Crystal record: YCoBN (P4/nmm)

The starting structure is a calculated one, made by putting other elements into a structure from the Materials Project or the Crystallography Open Database and relaxing it with the learned potential PET-OMat.

Method
The geometry is from r2SCAN (our DFT code, 500 eV cutoff) under symmetry constraints. Values from the hybrid HSE06 (our DFT code) and PBEsol (our DFT code) follow a separate relaxation.

Computing times, on virtual CPUs of a shared AMD EPYC server
Method | k-points | One run
r2SCAN (our DFT code) | 10×10×5 | 22 s on 1 CPU
PBEsol (our DFT code) | 10×10×5 | 24 s on 1 CPU
MS1 (VASP) | 10×10×5 | not given
r2SCAN+rVV10 (our DFT code) | 10×10×5 | 24 s on 1 CPU
HSE06 (our DFT code) | 8×8×4 | 56 s on 2 CPUs
PBEsol+DMFT (w2dynamics) | 14×14×6 | not given
One run is the wall time to compute the 8-atom cell from scratch, at fixed geometry with those k-points, plus any analysis of its bands, orbitals and charges, which differs between methods. DMFT's k-points and times are for primitive cells, which can have fewer atoms, and one run covers its bands and all the iterations of its loop.

The properties listed below are for a state with no moment on Co. The resistivity is only the part that phonons cause in a perfect, ordered crystal, by the Boltzmann equation with harmonic phonons and no thermal expansion. In tests, half of 74 compounds measured 1.1 to 2 times r2SCAN's value, or 1.2 to 2.1 times PBEsol's, in part from their defects. A quarter measured more, carbides often several times as much, and a few about a third less than was computed. The mean over directions is the inverse of the mean conductivity, and is near a polycrystal's value. HSE06 tends to make a metal's bands too wide and its moments too large, so a GGA is often nearer to measurement. The density of states is a broadened average over interpolated bands, and can be 20% or more from the value at the Fermi level itself.

Structure
Tetragonal, P4/nmm (No. 129, origin choice 1), with a = 3.464 Å, c = 7.460 Å
B 2c (0, 1/2, 0.148)
N 2c (0, 1/2, 0.352)
Co 2a (0, 0, 0)
Y 2c (1/2, 0, 0.332)

Properties
Property | r2SCAN | HSE06 | PBEsol
Formation energy (eV/atom) | −1.166 | −0.996 | −1.199
Volume per atom (Å³) | 11.19 | 11.05 | 10.99
Resistivity from phonons at 300 K (mean over directions), in μΩ cm | 17.1 | n/a | 13.5
Bulk modulus (GPa) | n/a | 212 | 210
Density of states at E_F (states/eV per atom) | 0.25 | 0.12 | 0.28

It has no band gap in r2SCAN, and the states at the Fermi level are mainly Co d. It has none in HSE06 either. Dynamical mean-field theory (PBEsol+DMFT in w2dynamics; U = 8.1 eV and J = 0.88 eV on Co d; a static U of 6 eV on N p) describes the paramagnet at 600 K. Such results depend on U and J, and some true Mott insulators stay metals. The paramagnet is a Fermi liquid. It has a mass enhancement of 1.3 and no large unscreened d moment.

Stability
At 0 K, r2SCAN finds no imaginary vibration in a supercell of 256 atoms.